Relaxed structures: Ga3AlN4

In strained Ga3AlN4, one Al atom in 4 was replaced by Zn, Cd or Pb. All runs used one cell of 32 atoms, in which the atoms and the lattice normal to the strained plane relaxed.

Zn substituting for Al in Ga3AlN4 (P3m1), under +3% of biaxial strain in the (0001) plane, 1 in 4, relaxed in PBEsol:
{"group": "P3m1", "cell": {"a": 6.519, "c": 10.164}, "sites": [["Al", "3d", 0.1673, 0.3346, 0.2534], ["Ga", "1a", 0, 0, 0.006], ["Ga", "1a", 0, 0, 0.499], ["Ga", "1c", "2/3", "1/3", 0.753], ["Ga", "3d", 0.0002, 0.5001, 0.005], ["Ga", "3d", 0.0004, 0.5002, 0.4984], ["Ga", "3d", 0.1665, 0.333, 0.7525], ["N", "1a", 0, 0, 0.3054], ["N", "1a", 0, 0, 0.812], ["N", "1c", "2/3", "1/3", 0.0543], ["N", "1c", "2/3", "1/3", 0.5595], ["N", "3d", 0.0012, 0.5006, 0.8107], ["N", "3d", 0.015, 0.5075, 0.3083], ["N", "3d", 0.1662, 0.3324, 0.5598], ["N", "3d", 0.1667, 0.3333, 0.0648], ["Zn", "1c", "2/3", "1/3", 0.2522]]}

Cd substituting for Al in Ga3AlN4 (P3m1), under +3% of biaxial strain in the (0001) plane, 1 in 4, spin-polarized, relaxed in PBEsol:
{"group": "P3m1", "cell": {"a": 6.519, "c": 10.265}, "sites": [["Al", "3d", 0.1673, 0.3346, 0.2526], ["Cd", "1c", "2/3", "1/3", 0.2518], ["Ga", "1a", 0, 0, 0.0056], ["Ga", "1a", 0, 0, 0.4989], ["Ga", "1c", "2/3", "1/3", 0.7531], ["Ga", "3d", 0.0035, 0.5017, 0.0006], ["Ga", "3d", 0.0036, 0.5018, 0.5021], ["Ga", "3d", 0.1658, 0.3316, 0.7519], ["N", "1a", 0, 0, 0.3056], ["N", "1a", 0, 0, 0.8137], ["N", "1c", "2/3", "1/3", 0.0393], ["N", "1c", "2/3", "1/3", 0.5594], ["N", "3d", 0.0026, 0.5013, 0.8089], ["N", "3d", 0.0343, 0.5171, 0.3143], ["N", "3d", 0.1652, 0.3305, 0.5617], ["N", "3d", 0.167, 0.334, 0.0653]]}

Pb substituting for Al in Ga3AlN4 (P3m1), under +3% of biaxial strain in the (0001) plane, 1 in 4, relaxed in PBEsol:
{"group": "P3m1", "cell": {"a": 6.519, "c": 10.349}, "sites": [["Al", "3d", 0.1679, 0.3358, 0.2528], ["Ga", "1a", 0, 0, 0.0054], ["Ga", "1a", 0, 0, 0.4988], ["Ga", "1c", "2/3", "1/3", 0.7529], ["Ga", "3d", 0.0057, 0.5028, 0.5054], ["Ga", "3d", 0.0068, 0.5034, 0.9967], ["Ga", "3d", 0.1653, 0.3306, 0.7511], ["N", "1a", 0, 0, 0.3056], ["N", "1a", 0, 0, 0.8151], ["N", "1c", "2/3", "1/3", 0.0328], ["N", "1c", "2/3", "1/3", 0.5594], ["N", "3d", 0.0038, 0.5019, 0.8077], ["N", "3d", 0.0406, 0.5203, 0.3173], ["N", "3d", 0.1646, 0.3291, 0.5627], ["N", "3d", 0.1673, 0.3347, 0.0663], ["Pb", "1c", "2/3", "1/3", 0.2499]]}
